Relaxed structures: NiTi

One point defect at a time was put into strained NiTi: Ti vacancy; Ni vacancy; B interstitial. The perfect cell has 24 atoms. Its lattice was held, and the atoms relaxed.

NiTi (P21/m), under -1.5% of biaxial strain in the (010) plane, relaxed in PBE:
{"group": "P2_1/m", "cell": {"a": 2.883, "b": 4.086, "c": 4.849, "beta": 107.12}, "sites": [["Ni", "2e", 0.4158, 0.75, 0.3302], ["Ti", "2e", 0.1429, 0.75, 0.7875]]}

A neutral Ti vacancy in NiTi (P21/m), under -1.5% of biaxial strain in the (010) plane, 24-atom cell, relaxed in PBE:
23
Lattice="5.6937 -2.7645 -4.0855 5.6937 -2.7645 4.0855 -3.1601 -5.5059 4.0855" pbc="T T T"
Ti 4.458 -2.249 -3.064
Ni 4.429 -3.918 -1.078
Ti 6.23 -7.885 1.021
Ni 8.669 -7.147 1.021
Ni 3.744 -7.032 1.021
Ti 5.407 -5.103 1.021
Ni 2.946 -4.356 1.021
Ni 7.754 -4.17 1.021
Ti -0.293 -2.516 1.021
Ti 4.571 -2.375 1.021
Ni 2.119 -1.72 1.021
Ti 3.637 -8.679 2.913
Ni 6.123 -9.384 3.041
Ti 8.553 -8.686 3.008
Ni 5.306 -6.7 3.037
Ti 7.705 -5.892 2.985
Ni 0.429 -6.619 3.087
Ti 2.859 -5.922 3.12
Ni -0.388 -3.936 3.091
Ni 4.429 -3.918 3.121
Ti 2.011 -3.128 3.144
Ni 3.856 -7.287 5.107
Ti 3.637 -8.679 7.301

A neutral Ni vacancy in NiTi (P21/m), under -1.5% of biaxial strain in the (010) plane, 24-atom cell, relaxed in PBE:
23
Lattice="5.6937 -2.7645 -4.0855 5.6937 -2.7645 4.0855 -3.1601 -5.5059 4.0855" pbc="T T T"
Ti 4.465 -2.396 -3.064
Ni 4.468 -3.935 -1.009
Ti 6.252 -7.877 1.021
Ni 3.791 -7.226 1.021
Ni 8.674 -7.229 1.021
Ti 0.456 -5.14 1.021
Ti 5.35 -5.137 1.021
Ni 2.888 -4.284 1.021
Ti 4.56 -2.362 1.021
Ti -0.209 -2.332 1.021
Ni 2.137 -1.599 1.021
Ni 0.404 -6.668 3.038
Ti 2.808 -5.918 2.976
Ti 7.723 -5.917 2.991
Ni 6.098 -9.432 3.09
Ti 3.712 -8.647 3.137
Ni 5.293 -6.631 3.053
Ni -0.401 -3.866 3.076
Ni 4.468 -3.935 3.052
Ti 2.029 -3.153 3.138
Ti 8.502 -8.683 3.152
Ni 3.761 -7.025 5.107
Ti 3.712 -8.647 7.077

A neutral B interstitial in NiTi (P21/m), under -1.5% of biaxial strain in the (010) plane, 24-atom cell, relaxed in PBE:
25
Lattice="5.6937 -2.7645 -4.0855 5.6937 -2.7645 4.0855 -3.1601 -5.5059 4.0855" pbc="T T T"
Ti 4.558 -2.364 -3.228
Ni 4.565 -4.238 -1.032
Ti 2.251 -3.074 -1.032
B 4.676 -2.327 -1.031
Ti 0.581 -5.076 0.933
Ti -0.248 -2.374 0.933
Ni 8.679 -7.177 1.012
Ni 3.817 -7.113 0.988
Ni 2.985 -4.411 1.01
Ni 7.802 -4.315 1.012
Ni 2.109 -1.552 1.011
Ti 6.275 -7.84 1.089
Ti 5.446 -5.137 1.09
Ti 4.558 -2.365 1.165
Ni 6.077 -9.395 3.054
Ti 8.511 -8.688 3.054
Ti 3.666 -8.636 3.053
Ni 5.325 -6.653 3.054
Ni 0.35 -6.316 3.054
Ti 2.837 -5.947 3.054
Ni 4.41 -3.964 3.054
Ni -0.393 -3.897 3.054
Ti 1.948 -3.167 3.055
Ni 3.815 -7.115 5.119
Ti 3.654 -8.666 7.14
